Computed properties of NiHfTa2O8 (P2)

This crystal was modelled from MgHfTa2O8 (P2; itself made from LuTaO4 by substitution) by replacing Mg by Ni.

How was it computed?
We optimised the atoms and lattice with plane-wave PBE in VASP, keeping the symmetry. For comparison we relaxed it with the machine-learned potential MACE-MPA-0.

Computing times, on virtual CPUs of a shared server
Method | k-points | One run
PBE (VASP) | 6×5×5 | 5.7 min on 4 CPUs
MACE-MPA-0 | n/a | under 1 s on 1 CPU
One run is the wall time to compute the 12-atom cell from scratch, at fixed geometry with those k-points, plus any analysis of its bands, orbitals and charges, which differs between methods.

The spins were started parallel, and another order may lie lower.

Where are the atoms?
data_NiHfTa2O8
_symmetry_space_group_name_H-M 'P2'
_symmetry_Int_Tables_number 3
_cell_length_a 4.781
_cell_length_b 5.753
_cell_length_c 5.123
_cell_angle_alpha 90
_cell_angle_beta 90.75
_cell_angle_gamma 90
loop_
_atom_site_label
_atom_site_fract_x
_atom_site_fract_y
_atom_site_fract_z
O1 0.2778 0.3832 0.3254
O2 0.7165 0.6078 0.1805
O3 0.2328 0.8801 0.3434
O4 0.7631 0.121 0.1588
Ni1 0 0.8424 0
Hf1 0 0.159 0.5
Ta1 0.5 0.3377 0
Ta2 0.5 0.6767 0.5

Hf has 6 O at 2.06 to 2.12 Å; Ta has 6 O at 1.90 to 2.18 Å; Ni has 6 O at 2.08 to 2.13 Å.

What is known of its stability?
At 0 K, MACE-MPA-0 finds no imaginary vibration in a supercell of 48 atoms.

What does the calculation predict?
Property | PBE | MACE-MPA-0
Band gap (eV) | 1.29 | n/a
Formation energy (eV/atom) | −2.665 | n/a
Spin moment per atom (μB) | 0.17 | n/a
Volume per atom (Å³) | 11.74 | 11.81
Bulk modulus (GPa) | n/a | 171

In PBE the valence edge is mainly Ni d; the conduction edge is mainly Ni d.